Relaxed structures: BaTiO3

In BaTiO3, one Ti atom in 6 (site 1 of 2) was replaced by Fe or Ni. All runs used one cell of 30 atoms, in which the atoms and the lattice relaxed.

BaTiO3 (C2221), relaxed in PBEsol (our DFT code):
{"group": "C222_1", "cell": {"a": 5.711, "b": 9.845, "c": 13.896}, "sites": [["Ba", "4b", 0, 0.0003, 0.75], ["Ba", "8c", 0.0131, 0.3339, 0.597], ["O", "4b", 0, 0.4815, 0.25], ["O", "8c", 0.0002, 0.1648, 0.4195], ["O", "8c", 0.2261, 0.256, 0.2525], ["O", "8c", 0.2478, 0.0824, 0.5811], ["O", "8c", 0.2479, 0.0835, 0.9194], ["Ti", "4a", 0.0232, 0, 0.5], ["Ti", "8c", 0.0206, 0.3322, 0.3461]]}

BaTiO3 (C2221), relaxed in PBE0 (our DFT code):
{"group": "C222_1", "cell": {"a": 5.746, "b": 9.882, "c": 13.945}, "sites": [["Ba", "4b", 0, 0.0009, 0.75], ["Ba", "8c", 0.0146, 0.3343, 0.5968], ["O", "4b", 0, 0.4784, 0.25], ["O", "8c", 0.0002, 0.1643, 0.4196], ["O", "8c", 0.2233, 0.2561, 0.2532], ["O", "8c", 0.2465, 0.082, 0.5803], ["O", "8c", 0.2497, 0.0846, 0.9189], ["Ti", "4a", 0.0276, 0, 0.5], ["Ti", "8c", 0.0236, 0.3313, 0.3461]]}

BaTiO3 (C2221), relaxed in HSE06 (VASP):
{"group": "C222_1", "cell": {"a": 5.741, "b": 9.883, "c": 13.95}, "sites": [["Ba", "4b", 0, 0.0007, 0.75], ["Ba", "8c", 0.0137, 0.3342, 0.597], ["O", "4b", 0, 0.479, 0.25], ["O", "8c", 0.0004, 0.1644, 0.4195], ["O", "8c", 0.2236, 0.2564, 0.253], ["O", "8c", 0.2468, 0.0821, 0.5804], ["O", "8c", 0.2493, 0.0843, 0.919], ["Ti", "4a", 0.0257, 0, 0.5], ["Ti", "8c", 0.022, 0.3316, 0.3462]]}

Fe substituting for Ti (site 1 of 2) in BaTiO3 (C2221), 1 in 6, spin-polarized, relaxed in PBEsol (our DFT code):
{"group": "C2", "cell": {"a": 9.785, "b": 5.657, "c": 13.769, "beta": 90.17}, "sites": [["Ba", "4c", 0.0004, 0, 0.2544], ["Ba", "4c", 0.1664, 0.4984, 0.9018], ["Ba", "4c", 0.1669, 0.5005, 0.5941], ["Fe", "2b", 0, 0.0008, 0.5], ["O", "4c", 0.0164, 0.5001, 0.2533], ["O", "4c", 0.0818, 0.2447, 0.4225], ["O", "4c", 0.0818, 0.7565, 0.4225], ["O", "4c", 0.0823, 0.7527, 0.0818], ["O", "4c", 0.0825, 0.2484, 0.0817], ["O", "4c", 0.1602, 0.0005, 0.5772], ["O", "4c", 0.1656, 0.0002, 0.9189], ["O", "4c", 0.2422, 0.7249, 0.2528], ["O", "4c", 0.2423, 0.2751, 0.2524], ["Ti", "2a", 0, 0.997, 0], ["Ti", "4c", 0.1652, 0.5013, 0.3497], ["Ti", "4c", 0.1678, 0.4977, 0.1553]]}

Fe substituting for Ti (site 1 of 2) in BaTiO3 (C2221), 1 in 6, spin-polarized, relaxed in r2SCAN (our DFT code) (doubtful):
{"group": "C2", "cell": {"a": 9.877, "b": 5.758, "c": 13.937, "beta": 91.02}, "sites": [["Ba", "4c", 0.0045, 0.0007, 0.2525], ["Ba", "4c", 0.164, 0.4897, 0.9025], ["Ba", "4c", 0.1651, 0.5055, 0.5942], ["Fe", "2b", 0, 0.0128, 0.5], ["O", "4c", 0.021, 0.501, 0.2518], ["O", "4c", 0.0829, 0.755, 0.0811], ["O", "4c", 0.0846, 0.2508, 0.0814], ["O", "4c", 0.0901, 0.748, 0.4199], ["O", "4c", 0.0908, 0.2552, 0.4195], ["O", "4c", 0.1489, 0.0046, 0.5789], ["O", "4c", 0.1644, 0.0004, 0.9201], ["O", "4c", 0.2461, 0.7203, 0.2519], ["O", "4c", 0.2465, 0.2766, 0.2482], ["Ti", "2a", 0, 0.9806, 0], ["Ti", "4c", 0.1636, 0.5109, 0.3465], ["Ti", "4c", 0.1738, 0.4846, 0.1537]]}

Ni substituting for Ti (site 1 of 2) in BaTiO3 (C2221), 1 in 6, relaxed in PBEsol (our DFT code):
{"group": "C2", "cell": {"a": 9.798, "b": 5.656, "c": 13.762, "beta": 90.0}, "sites": [["Ba", "4c", 0, 0, 0.744], ["Ba", "4c", 0.1667, 0.4998, 0.9014], ["Ba", "4c", 0.1667, 0.5002, 0.5923], ["Ni", "2b", 0, 0.0002, 0.5], ["O", "4c", 0.0168, 0.4999, 0.2527], ["O", "4c", 0.0814, 0.7559, 0.422], ["O", "4c", 0.0814, 0.2444, 0.422], ["O", "4c", 0.0827, 0.752, 0.0814], ["O", "4c", 0.0827, 0.248, 0.0814], ["O", "4c", 0.1629, 0.0001, 0.578], ["O", "4c", 0.1654, 0, 0.9186], ["O", "4c", 0.2416, 0.7247, 0.2527], ["O", "4c", 0.2416, 0.2752, 0.2526], ["Ti", "2a", 0, 0.9996, 0], ["Ti", "4c", 0.1666, 0.4997, 0.1548], ["Ti", "4c", 0.1666, 0.5003, 0.3498]]}

Ni substituting for Ti (site 1 of 2) in BaTiO3 (C2221), 1 in 6, relaxed in HSE06 (VASP):
{"group": "C2", "cell": {"a": 9.832, "b": 5.676, "c": 13.801, "beta": 90.0}, "sites": [["Ba", "4c", 0, 0, 0.7441], ["Ba", "4c", 0.1666, 0.4998, 0.4081], ["Ba", "4c", 0.1667, 0.5006, 0.099], ["Ni", "2b", 0, 0.9998, 0.5], ["O", "4c", 0.0184, 0.5001, 0.7474], ["O", "4c", 0.081, 0.2432, 0.5779], ["O", "4c", 0.0812, 0.7566, 0.5778], ["O", "4c", 0.0826, 0.2478, 0.9187], ["O", "4c", 0.0827, 0.7518, 0.9188], ["O", "4c", 0.1622, 0.9995, 0.4221], ["O", "4c", 0.1654, 0.0001, 0.0813], ["O", "4c", 0.2406, 0.2777, 0.7473], ["O", "4c", 0.2406, 0.7221, 0.7475], ["Ti", "2a", 0, 0.0011, 0], ["Ti", "4c", 0.1666, 0.5009, 0.8457], ["Ti", "4c", 0.1667, 0.4994, 0.6512]]}
